Crystal record: Er3Gd2Si3C (P63/mcm)

The starting structure is that of Er5Si3C (P63/mcm), with the Er on one of its sites replaced by Gd.

VASP relaxed the atoms and the lattice in PBE+U, with PBE PAW potentials (C, Si, Gd, Er_3), a 520 eV cutoff, Gaussian smearing of 0.1 eV, U = 6 eV on Gd f and 4×4×4 k-points along the computed cell's own vectors. The spins are collinear and spin–orbit coupling is left out, so no moment has an orbital part. An atom's moment is the part within a sphere round it, so the atoms' moments needn't add up to the cell's. In a test, a search of spin orders like the one below ended with antiparallel spins for three in four known antiferromagnets, and with parallel ones for seven in eight ferromagnets.

Computing times, on virtual CPUs of a shared Intel Xeon server
Method | k-points | Work | Runs | Total CPU time
PBE+U (VASP) | 4×4×4 | 1 cell of 18 atoms, relaxed | 4 | 7.2 h
A total includes any relaxation, mostly from another method's geometry, and further runs for band edges, spin states, other properties or references, whose cells and meshes can differ.

A machine-learned potential finds that the relaxed structure, once disturbed, distorts and gains about 16 meV per atom or more. The 4f electrons of Er are frozen in the core, as in Er³⁺, so no computed moment includes theirs. By Hund's rules the free ion has 9 μB, from spin and orbit together, and a crystal's field can lower that. The PBE+U formation energy is against the pure elements, each relaxed by the same method, and has no fitted corrections. In a test on known compounds, such values lay typically 0.05 eV per atom from measured enthalpies, and over 0.18 in one case of ten. It doesn't show whether the crystal is stable against other compounds.

The crystal is hexagonal, P63/mcm (No. 193), with a = 8.456 Å, c = 6.417 Å. These and the sites are of the conventional cell, and the computed one has 18 atoms.

Element | Site | Position | Spin moment in PBE+U, without the 4f electrons of Er (μB)
C | 2b | 0, 0, 0 | 0.06
Si | 6g | 0, 0.4070, 1/4 | −0.01
Gd | 4d | 1/3, 2/3, 0 | 6.98
Er | 6g | 0, 0.2203, 3/4 | 0.03

Property | Method and value
Net spin moment of the 18-atom cell, without the 4f electrons of Er | PBE+U gives 30.04 μB
Formation energy | PBE+U gives −0.590 eV/atom
Volume | PBE+U gives 22.08 Å³ per atom

In PBE+U the state given has parallel spins, and no gap or one of under 0.1 eV. Its spins started with sizes of 7 μB on Gd. The crystal was first relaxed from a start with parallel spins, and two other patterns of signs were then tried at that geometry. The first state is the one given. The nearest other had antiparallel spins that cancel, and lay 8 meV per atom of Gd above it. So small a difference leaves the true order open. The relaxation kept the symmetry of the atoms and their starting spins. Any distortions of under 0.02 Å were then averaged out.